Relaxed structures: La2Ir3Ga

One point defect at a time was put into La2Ir3Ga: La-on-Ga antisite; Ir vacancy; Ga-on-Ir antisite. The perfect cell has 24 atoms. Its lattice was held, and the atoms relaxed.

La2Ir3Ga (R-3m), relaxed in PBEsol:
{"group": "R-3m", "cell": {"a": 5.633, "c": 12.198}, "sites": [["Ga", "3a", 0, 0, 0], ["Ir", "9d", 0, 0.5, 0.5], ["La", "6c", 0, 0, 0.373]]}

A neutral La-on-Ga antisite in La2Ir3Ga (R-3m), 24-atom cell, relaxed in r2SCAN:
{"group": "R-3m", "cell": {"a": 11.416, "c": 12.219}, "sites": [["Ga", "9e", 0, 0.5, 0], ["Ir", "18g", 0, 0.2512, 0.5], ["Ir", "18h", 0.0854, 0.1708, 0.1758], ["La", "3a", 0, 0, 0], ["La", "6c", 0, 0, 0.3787], ["La", "18h", 0.0075, 0.5037, 0.3729]]}

A neutral La-on-Ga antisite in La2Ir3Ga (R-3m), 24-atom cell, relaxed in PBEsol:
{"group": "R-3m", "cell": {"a": 11.267, "c": 12.198}, "sites": [["Ga", "9e", 0, 0.5, 0], ["Ir", "18g", 0, 0.2511, 0.5], ["Ir", "18h", 0.0852, 0.1704, 0.1749], ["La", "3a", 0, 0, 0], ["La", "6c", 0, 0, 0.3797], ["La", "18h", 0.007, 0.5035, 0.3746]]}

A neutral Ir vacancy in La2Ir3Ga (R-3m), 24-atom cell, relaxed in r2SCAN:
{"group": "C2/m", "cell": {"a": 10.479, "b": 11.416, "c": 7.748, "beta": 97.26}, "sites": [["Ga", "4h", 0, 0.248, 0.5], ["Ga", "4i", 0.2497, 0.5, 0.9925], ["Ir", "2a", 0, 0, 0], ["Ir", "4f", 0.25, 0.25, 0.5], ["Ir", "8j", 0.1293, 0.1252, 0.7543], ["Ir", "8j", 0.1326, 0.3769, 0.7427], ["La", "4i", 0.1117, 0.5, 0.3579], ["La", "4i", 0.1203, 0, 0.381], ["La", "8j", 0.1279, 0.2455, 0.1277]]}

A neutral Ir vacancy in La2Ir3Ga (R-3m), 24-atom cell, relaxed in PBEsol:
{"group": "C2/m", "cell": {"a": 10.413, "b": 11.267, "c": 7.671, "beta": 96.65}, "sites": [["Ga", "4h", 0, 0.2482, 0.5], ["Ga", "4i", 0.2486, 0.5, 0.9932], ["Ir", "2a", 0, 0, 0], ["Ir", "4f", 0.25, 0.25, 0.5], ["Ir", "8j", 0.1288, 0.1253, 0.7544], ["Ir", "8j", 0.1321, 0.3768, 0.7433], ["La", "4i", 0.1142, 0.5, 0.3613], ["La", "4i", 0.1212, 0, 0.3814], ["La", "8j", 0.1264, 0.2461, 0.1263]]}

A neutral Ga-on-Ir antisite in La2Ir3Ga (R-3m), 24-atom cell, relaxed in r2SCAN:
{"group": "C2/m", "cell": {"a": 10.479, "b": 11.416, "c": 7.748, "beta": 97.26}, "sites": [["Ga", "2b", 0, 0.5, 0], ["Ga", "4h", 0, 0.2502, 0.5], ["Ga", "4i", 0.2467, 0, 0.9969], ["Ir", "2a", 0, 0, 0], ["Ir", "4f", 0.25, 0.25, 0.5], ["Ir", "8j", 0.1209, 0.376, 0.7523], ["Ir", "8j", 0.1261, 0.1255, 0.7487], ["La", "4i", 0.1155, 0, 0.368], ["La", "4i", 0.1303, 0.5, 0.3897], ["La", "8j", 0.1289, 0.247, 0.1298]]}

A neutral Ga-on-Ir antisite in La2Ir3Ga (R-3m), 24-atom cell, relaxed in PBEsol:
{"group": "C2/m", "cell": {"a": 10.413, "b": 11.267, "c": 7.671, "beta": 96.65}, "sites": [["Ga", "2b", 0, 0.5, 0], ["Ga", "4h", 0, 0.2499, 0.5], ["Ga", "4i", 0.2472, 0, 0.9977], ["Ir", "2a", 0, 0, 0], ["Ir", "4f", 0.25, 0.25, 0.5], ["Ir", "8j", 0.1217, 0.3757, 0.7522], ["Ir", "8j", 0.126, 0.1253, 0.749], ["La", "4i", 0.1181, 0, 0.3709], ["La", "4i", 0.1302, 0.5, 0.3893], ["La", "8j", 0.1272, 0.2466, 0.1282]]}
